Relaxed structures: GaSe

In GaSe, one Ga atom in 16 was replaced by Be or Nb. All runs used one cell of 32 atoms, in which the atoms and the lattice relaxed.

Be substituting for Ga in GaSe (P63/mmc), 1 in 16, spin-polarized, relaxed in r2SCAN+D3(BJ) (VASP):
{"group": "P3m1", "cell": {"a": 7.507, "c": 15.72}, "sites": [["Be", "1a", 0, 0, 0.1599], ["Ga", "1a", 0, 0, 0.3088], ["Ga", "1c", "2/3", "1/3", 0.6737], ["Ga", "1c", "2/3", "1/3", 0.8285], ["Ga", "3d", 0.0007, 0.5003, 0.1731], ["Ga", "3d", 0.0019, 0.5009, 0.3277], ["Ga", "3d", 0.1666, 0.3332, 0.674], ["Ga", "3d", 0.1667, 0.3334, 0.8286], ["Se", "1a", 0, 0, 0.6007], ["Se", "1a", 0, 0, 0.9017], ["Se", "1c", "2/3", "1/3", 0.1015], ["Se", "1c", "2/3", "1/3", 0.3994], ["Se", "3d", 0.0001, 0.5001, 0.9018], ["Se", "3d", 0.0003, 0.5002, 0.6006], ["Se", "3d", 0.1604, 0.3207, 0.107], ["Se", "3d", 0.1627, 0.3255, 0.3958]]}

Be substituting for Ga in GaSe (P63/mmc), 1 in 16, spin-polarized, relaxed in rev-vdW-DF2 (VASP):
{"group": "P3m1", "cell": {"a": 7.575, "c": 15.732}, "sites": [["Be", "1a", 0, 0, 0.1584], ["Ga", "1a", 0, 0, 0.3074], ["Ga", "1c", "2/3", "1/3", 0.6729], ["Ga", "1c", "2/3", "1/3", 0.829], ["Ga", "3d", 0.0005, 0.5002, 0.173], ["Ga", "3d", 0.0025, 0.5012, 0.329], ["Ga", "3d", 0.1666, 0.3333, 0.6731], ["Ga", "3d", 0.1667, 0.3335, 0.8291], ["Se", "1a", 0, 0, 0.5983], ["Se", "1a", 0, 0, 0.9038], ["Se", "1c", "2/3", "1/3", 0.0997], ["Se", "1c", "2/3", "1/3", 0.4017], ["Se", "3d", 0.0001, 0.5, 0.9039], ["Se", "3d", 0.0003, 0.5002, 0.5982], ["Se", "3d", 0.16, 0.3199, 0.1052], ["Se", "3d", 0.1621, 0.3242, 0.398]]}

Nb substituting for Ga in GaSe (P63/mmc), 1 in 16, spin-polarized, relaxed in r2SCAN+D3(BJ) (VASP):
{"group": "P3m1", "cell": {"a": 7.551, "c": 16.048}, "sites": [["Ga", "1a", 0, 0, 0.3193], ["Ga", "1c", "2/3", "1/3", 0.6744], ["Ga", "1c", "2/3", "1/3", 0.8257], ["Ga", "3d", 0.0013, 0.5007, 0.1784], ["Ga", "3d", 0.0062, 0.5031, 0.3304], ["Ga", "3d", 0.1668, 0.3335, 0.6743], ["Ga", "3d", 0.167, 0.334, 0.8259], ["Nb", "1a", 0, 0, 0.1542], ["Se", "1a", 0, 0, 0.6033], ["Se", "1a", 0, 0, 0.8973], ["Se", "1c", "2/3", "1/3", 0.1071], ["Se", "1c", "2/3", "1/3", 0.3969], ["Se", "3d", 0.165, 0.3299, 0.4004], ["Se", "3d", 0.1772, 0.3545, 0.0973], ["Se", "3d", 0.5001, 0.0001, 0.603], ["Se", "3d", 0.5003, 0.0006, 0.8975]]}

Nb substituting for Ga in GaSe (P63/mmc), 1 in 16, spin-polarized, relaxed in rev-vdW-DF2 (VASP):
{"group": "P3m1", "cell": {"a": 7.619, "c": 16.034}, "sites": [["Ga", "1a", 0, 0, 0.315], ["Ga", "1c", "2/3", "1/3", 0.6735], ["Ga", "1c", "2/3", "1/3", 0.8262], ["Ga", "3d", 0.0059, 0.5029, 0.3322], ["Ga", "3d", 0.1668, 0.3336, 0.674], ["Ga", "3d", 0.1671, 0.3343, 0.827], ["Ga", "3d", 0.5005, 0.0011, 0.1789], ["Nb", "1a", 0, 0, 0.149], ["Se", "1a", 0, 0, 0.6014], ["Se", "1a", 0, 0, 0.8999], ["Se", "1c", "2/3", "1/3", 0.1044], ["Se", "1c", "2/3", "1/3", 0.4006], ["Se", "3d", 0.0002, 0.5001, 0.6008], ["Se", "3d", 0.1633, 0.3267, 0.4017], ["Se", "3d", 0.1768, 0.3536, 0.0954], ["Se", "3d", 0.5005, 0.001, 0.9001]]}
